Computed properties of ScTlAs2 (R-3m)

ScTlAs2 was built from ScGaAs2 (R-3m; itself made from ScN by substitution) by replacing Ga by Tl.

Structure relaxed by PBEsol in the program VASP. Relaxed separately: the machine-learned potential MACE-MPA-0.

Computing times, on virtual CPUs of a shared server
Method | k-points | One run
PBEsol (VASP) | 13×13×13 | 2.8 min on 1 CPU
r2SCAN (VASP) | 13×13×13 | 5.5 min on 2 CPUs
MACE-MPA-0 | n/a | under 1 s on 1 CPU
One run is the wall time to compute the 4-atom cell from scratch, at fixed geometry with those k-points, plus any analysis of its bands, orbitals and charges, which differs between methods.

A machine-learned potential finds that this structure, once disturbed, distorts and gains at least 145 meV per atom. The density of states is a broadened average over interpolated bands, and can be 20% or more from the value at the Fermi level itself. The Fermi velocity is from interpolated bands, which at times puts it 10 to 20% too low.

The crystal is trigonal, R-3m (No. 166, hexagonal axes), with a = 3.959 Å, c = 20.321 Å. Its sites are Sc 3a (0, 0, 0); Tl 3b (0, 0, 1/2); As 6c (0, 0, 0.2610).

At 0 K, MACE-MPA-0 finds no imaginary vibration in a supercell of 16 atoms.

Formation energy (eV/atom): PBEsol gives −0.405, MACE-MPA-0 gives −0.401
Volume per atom (Å³): PBEsol gives 22.99, MACE-MPA-0 gives 23.62
Bulk modulus (GPa): MACE-MPA-0 gives 49
Density of states at E_F (states/eV per atom): PBEsol gives 0.59
Mean Fermi velocity (10⁵ m/s): PBEsol gives 5.4

It has no band gap in PBEsol, and the states at the Fermi level are mainly As p and Sc d.